Computed properties of MoPBr (P-6m2)

MoPBr was built from WAsCl (P-6m2; itself made from MoSe2 by substitution) by replacing W by Mo, then replacing As by P, then replacing Cl by Br.

Method
rev-vdW-DF2: plane-wave DFT (VASP), gave the structure

Computing times, on virtual CPUs of a shared server
Method | k-points | One run
rev-vdW-DF2 (VASP) | 15×15×3 | 1.9 min on 2 CPUs
r2SCAN+rVV10 (VASP) | 15×15×3 | 6.7 min on 1 CPU
One run is the wall time to compute the 6-atom cell from scratch, at fixed geometry with those k-points, plus any analysis of its bands, orbitals and charges, which differs between methods.

A machine-learned potential finds that this structure, once disturbed, distorts and gains at least 278 meV per atom. The density of states is a broadened average over interpolated bands, and can be 20% or more from the value at the Fermi level itself. The formation energy's elemental references include the Br2 molecule and orthorhombic P.

Properties
Property | rev-vdW-DF2
Formation energy (eV/atom) | −0.104
Volume per atom (Å³) | 18.49
Density of states at E_F (states/eV per atom) | 0.96

It has no band gap in rev-vdW-DF2, and the states at the Fermi level are mainly Mo d.

Structure
data_MoPBr
_symmetry_space_group_name_H-M 'P-6m2'
_symmetry_Int_Tables_number 187
_cell_length_a 3.218
_cell_length_b 3.218
_cell_length_c 12.369
_cell_angle_alpha 90
_cell_angle_beta 90
_cell_angle_gamma 120
loop_
_atom_site_label
_atom_site_fract_x
_atom_site_fract_y
_atom_site_fract_z
Br1 0.6667 0.3333 0.348
P1 0 0 0.129
Mo1 0 0 0.5
Mo2 0.6667 0.3333 0